AgCuVF6 (P42nm)

The starting structure is that of LiCuCoF6 (P42nm), with Co replaced by V, and Li replaced by Ag.

VASP relaxed the atoms and the lattice in PBE+U, with PBE PAW potentials (F, V_pv, Cu, Ag), a 520 eV cutoff, Gaussian smearing of 0.05 eV, U = 3.25 eV on V d and 5×5×2 k-points along the computed cell's own vectors. r2SCAN was run once at that geometry, with no U, from the same starting spins. The spins are collinear and spin–orbit coupling is left out, so no moment has an orbital part. An atom's moment is the part within a sphere round it, so the atoms' moments needn't add up to the cell's. In a test, such moments on V to Ni lay typically 0.2 to 0.4 μB from measured ordered moments. In a test, a search of spin orders like the one below ended with antiparallel spins for three in four known antiferromagnets, and with parallel ones for seven in eight ferromagnets.

Computing times, on virtual CPUs of a shared server
Method | k-points | Work | Runs | Total CPU time
PBE+U (VASP) | 5×5×2 | 1 cell of 18 atoms, relaxed | 8 | 5 h
r2SCAN (VASP) | 5×5×2 | 1 cell of 18 atoms, fixed geometry | 1 | 89 min
A total includes any relaxation, mostly from another method's geometry, and further runs for band edges, spin states, other properties or references, whose cells and meshes can differ.

A machine-learned potential finds that the relaxed structure, once disturbed, distorts and gains about 5 meV per atom or more. In a metal, r2SCAN tends to overstate moments. The PBE+U formation energy is against the pure elements, each relaxed by the same method but with no U on V. It includes the fitted corrections of Wang et al. (2021) that the Materials Project uses: −0.462 eV for each F and −1.700 eV for each V. In a test on known compounds, such values lay typically 0.05 eV per atom from measured enthalpies, and over 0.18 in one case of ten. It doesn't show whether the crystal is stable against other compounds.

The crystal is tetragonal, P42nm (No. 102), with a = 4.975 Å, c = 9.970 Å. These and the sites are of the conventional cell, and the computed one has 18 atoms.

Element | Site | Position | Spin moment in PBE+U (μB) | Spin moment in r2SCAN (μB)
F | 4c | 0.1758, 0.8242, 0.1787 | −0.03 | −0.02
F | 4c | 0.2139, 0.7861, 0.4743 | −0.05 | −0.04
F | 4c | 0.2738, 0.2738, 0.3526 | −0.02 | −0.02
V | 2a | 0, 0, 0.3322 | 1.84 | 1.73
Cu | 2a | 0, 0, 0.9901 | −0.60 | −0.64
Ag | 2a | 0, 0, 0.6666 | −0.12 | −0.06

Property | Method and value
Net spin moment of the 18-atom cell | PBE+U gives 2.00 μB, r2SCAN gives 2.00 μB
Formation energy | PBE+U gives −2.273 eV/atom
Volume | PBE+U gives 13.71 Å³ per atom

In PBE+U the state given has antiparallel spins that don't cancel, and no gap or one of under 0.1 eV. Its spins started with sizes of 3 μB on V and 1 μB on Cu. The crystal was first relaxed from a start with parallel spins, and two other patterns of signs were then tried at that geometry. The lower lay 28 meV per atom of Cu or V below the first state, so it was relaxed in its turn and is the one given. The first had parallel spins, with a net moment of 5.95 μB for this cell. An order that wasn't tried may lie lower. The relaxation kept the symmetry of the atoms and their starting spins. Any distortions of under 0.02 Å were then averaged out.